Relaxed structures: Li2PNO6

In Li2PNO6, one Li atom in 8 was replaced by Mg, Mn or Zn. All runs used one cell of 40 atoms, in which the atoms and the lattice relaxed.

Mg substituting for Li in Li2PNO6 (R32), 1 in 8, relaxed in PBE:
{"group": "R3", "cell": {"a": 9.836, "c": 15.617}, "sites": [["Li", "3a", 0, 0, 0.2434], ["Li", "9b", 0.0005, 0.4985, 0.7573], ["Li", "9b", 0.0033, 0.5012, 0.2452], ["Mg", "3a", 0, 0, 0.7475], ["N", "3a", 0, 0, 0.9993], ["N", "9b", 0.1662, 0.3382, 0.3344], ["O", "9b", 0.0003, 0.1521, 0.4989], ["O", "9b", 0.0013, 0.8712, 0.9992], ["O", "9b", 0.0119, 0.6783, 0.8347], ["O", "9b", 0.0189, 0.1803, 0.8284], ["O", "9b", 0.0374, 0.3387, 0.3332], ["O", "9b", 0.042, 0.8302, 0.3332], ["O", "9b", 0.1665, 0.4836, 0.8355], ["O", "9b", 0.1735, 0.7022, 0.3367], ["P", "3a", 0, 0, 0.4984], ["P", "9b", 0.1637, 0.8295, 0.8338]]}

Mn substituting for Li in Li2PNO6 (R32), 1 in 8, spin-polarized, relaxed in PBE:
{"group": "R3", "cell": {"a": 9.873, "c": 15.664}, "sites": [["Li", "3a", 0, 0, 0.245], ["Li", "9b", 0.0007, 0.4996, 0.7577], ["Li", "9b", 0.0026, 0.5012, 0.2432], ["Mn", "3a", 0, 0, 0.7427], ["N", "3a", 0, 0, 0.0006], ["N", "9b", 0.1657, 0.334, 0.3333], ["O", "9b", 0.0003, 0.6526, 0.501], ["O", "9b", 0.0008, 0.8717, 0.0005], ["O", "9b", 0.017, 0.1826, 0.8322], ["O", "9b", 0.0387, 0.337, 0.3333], ["O", "9b", 0.0393, 0.8323, 0.3329], ["O", "9b", 0.1515, 0, 0.4986], ["O", "9b", 0.167, 0.4853, 0.8354], ["O", "9b", 0.1675, 0.7019, 0.3344], ["P", "3a", 0, 0, 0.4981], ["P", "9b", 0.1663, 0.8309, 0.8357]]}

Zn substituting for Li in Li2PNO6 (R32), 1 in 8, relaxed in PBE:
{"group": "R3", "cell": {"a": 9.846, "c": 15.63}, "sites": [["Li", "3a", 0, 0, 0.2427], ["Li", "9b", 0.0012, 0.5002, 0.7576], ["Li", "9b", 0.0047, 0.5024, 0.2447], ["N", "3a", 0, 0, 0.0003], ["N", "9b", 0.1673, 0.339, 0.3334], ["O", "9b", 0.0011, 0.6538, 0.5008], ["O", "9b", 0.0022, 0.872, 0.0002], ["O", "9b", 0.0161, 0.1808, 0.8308], ["O", "9b", 0.0393, 0.3403, 0.333], ["O", "9b", 0.0419, 0.8295, 0.3339], ["O", "9b", 0.1521, 0.0006, 0.4981], ["O", "9b", 0.1665, 0.4841, 0.8357], ["O", "9b", 0.172, 0.7004, 0.334], ["P", "3a", 0, 0, 0.4976], ["P", "9b", 0.165, 0.8311, 0.8351], ["Zn", "3a", 0, 0, 0.7474]]}
